Crystal record: Zr2Tl3Al3 (P-4m2)

Zr2Tl3Al3 was built from Zr2In3Al3 (P-4m2; itself made from LiAl3 by substitution) by replacing In by Tl.

The geometry is from PBE (GPAW, 550 eV cutoff) under symmetry constraints. Values from the machine-learned potential PET-OMAD-S and LDA (VASP) follow a separate relaxation.

Computing times, on virtual CPUs of a shared server
Method | k-points | One run
PBE (GPAW) | 9×9×5 | 2.3 min on 2 CPUs
LDA (VASP) | 9×9×5 | not given
r2SCAN (VASP) | 9×9×5 | not given
PET-OMAD-S | n/a | under 1 s on 1 CPU
One run is the wall time to compute the 8-atom cell from scratch, at fixed geometry with those k-points, plus any analysis of its bands, orbitals and charges, which differs between methods.

The density of states is a broadened average over interpolated bands, and can be 20% or more from the value at the Fermi level itself.

{"space_group": "P-4m2 (No. 115)", "abc_angstrom": [4.315, 4.315, 9.028], "angles": [90, 90, 90], "sites": [["Al", "2g", 0, 0.5, 0.2637], ["Al", "1c", 0.5, 0.5, 0.5], ["Zr", "1a", 0, 0, 0], ["Zr", "1d", 0, 0, 0.5], ["Tl", "2g", 0.5, 0, 0.2584], ["Tl", "1b", 0.5, 0.5, 0]]}

Method | Formation energy (eV/atom) | Volume per atom (Å³) | Bulk modulus (GPa) | Density of states at E_F (states/eV per atom)
PBE | −0.054 | 21.02 | n/a | 0.51
PET-OMAD-S | −0.132 | 20.19 | 83 | n/a
LDA | −0.145 | 19.81 | n/a | 0.50

It has no band gap in PBE.

At 0 K, PET-OMAD-S finds no imaginary vibration in a supercell of 32 atoms.